Relaxed structures: AgNO3

In AgNO3, a fraction x of the Ag atoms was replaced by Au. Every composition used one cell of 10 atoms with 2 of these sites, and the atoms and the lattice relaxed.

AgNO3 (P21212), relaxed in HSE06 (VASP):
{"group": "P2_12_12", "cell": {"a": 4.025, "b": 6.683, "c": 5.22}, "sites": [["Ag", "2a", 0, 0, 0.2083], ["N", "2b", 0, 0.5, 0.29], ["O", "2b", 0, 0.5, 0.5308], ["O", "4c", 0.1711, 0.3745, 0.1715]]}

AgNO3 (P21212), relaxed in r2SCAN (VASP):
{"group": "P2_12_12", "cell": {"a": 3.832, "b": 6.446, "c": 5.283}, "sites": [["Ag", "2a", 0, 0, 0.2022], ["N", "2b", 0, 0.5, 0.2886], ["O", "2b", 0, 0.5, 0.5282], ["O", "4c", 0.1766, 0.3661, 0.1693]]}

AgNO3 (P21212), relaxed in SCAN+rVV10 (VASP) (doubtful: it relaxed to a cell whose proportions differ from the given one's by over 8%):
{"group": "P2_12_12", "cell": {"a": 3.717, "b": 6.37, "c": 5.307}, "sites": [["Ag", "2a", 0, 0, 0.1908], ["N", "2b", 0, 0.5, 0.2949], ["O", "2b", 0, 0.5, 0.5329], ["O", "4c", 0.1804, 0.3635, 0.1756]]}

AgAuN2O6 (P2), unstable to distortion according to a learned potential, relaxed in r2SCAN (VASP):
{"group": "P2", "cell": {"a": 4.155, "b": 4.884, "c": 6.621, "beta": 94.54}, "sites": [["Ag", "1d", 0.5, 0.75, 0.5], ["Au", "1a", 0, 0.3034, 0], ["N", "1b", 0, 0.266, 0.5], ["N", "1c", 0.5, 0.7266, 0], ["O", "1b", 0, 0.5294, 0.5], ["O", "1c", 0.5, 0.4517, 0], ["O", "2e", 0.2033, 0.1421, 0.6167], ["O", "2e", 0.3206, 0.8443, 0.1131]]}

AgAuN2O6 (P2), unstable to distortion according to a learned potential, relaxed in SCAN+rVV10 (VASP) (doubtful: it relaxed to a cell whose proportions differ from the given one's by over 8%):
{"group": "P2", "cell": {"a": 4.102, "b": 4.849, "c": 6.5, "beta": 94.73}, "sites": [["Ag", "1d", 0.5, 0.7562, 0.5], ["Au", "1a", 0, 0.2999, 0], ["N", "1b", 0, 0.269, 0.5], ["N", "1c", 0.5, 0.7235, 0], ["O", "1b", 0, 0.5342, 0.5], ["O", "1c", 0.5, 0.4452, 0], ["O", "2e", 0.2047, 0.144, 0.6204], ["O", "2e", 0.3204, 0.8419, 0.1161]]}
